Computed properties of CoTaSe2Te2 (P-6m2)

CoTaSe2Te2 was derived from CrTaSe2Te2 (P-6m2; itself made from MoSe2 by substitution) by replacing Cr by Co.

How was it computed?
The DFT code relaxed the cell in rVV10, with the DFT code's soft PAW datasets, plane waves to 420 eV, Gaussian smearing of 0.1 eV. That geometry also served for r2SCAN.

Computing times, on virtual CPUs of a shared Intel Xeon (Granite Rapids) server
Method | k-points | One run
rVV10 | 12×12×3 | 68 s on 1 CPU
r2SCAN | 12×12×3 | 43 s on 1 CPU
One run is the wall time to compute the 6-atom cell from scratch, at fixed geometry with those k-points, plus any analysis of its bands, orbitals and charges, which differs between methods.

The density of states is a broadened average over interpolated bands, and can be 20% or more from the value at the Fermi level itself. The properties listed below are for a state with no moment on Co. The geometry comes from the rVV10 functional, which tends to make lattice constants too large, by up to about 3%.

What does the calculation predict?
Formation energy (eV/atom): rVV10 gives −0.363
Volume per atom (Å³): rVV10 gives 23.53
Density of states at E_F (states/eV per atom): rVV10 gives 0.80, r2SCAN gives 0.72

It has no band gap in rVV10, and the states at the Fermi level are mainly Ta d and Co d.

Where are the atoms?
The crystal is hexagonal (P-6m2). Its primitive cell in fractional coordinates:
a, b, c = 3.573, 3.573, 12.769 Å; α, β, γ = 90°, 90°, 120°
Co 0.3333 0.6667 0
Se 0.3333 0.6667 0.6303
Se 0.3333 0.6667 0.3697
Te 0.6667 0.3333 0.121
Te 0.6667 0.3333 0.879
Ta 0.6667 0.3333 0.5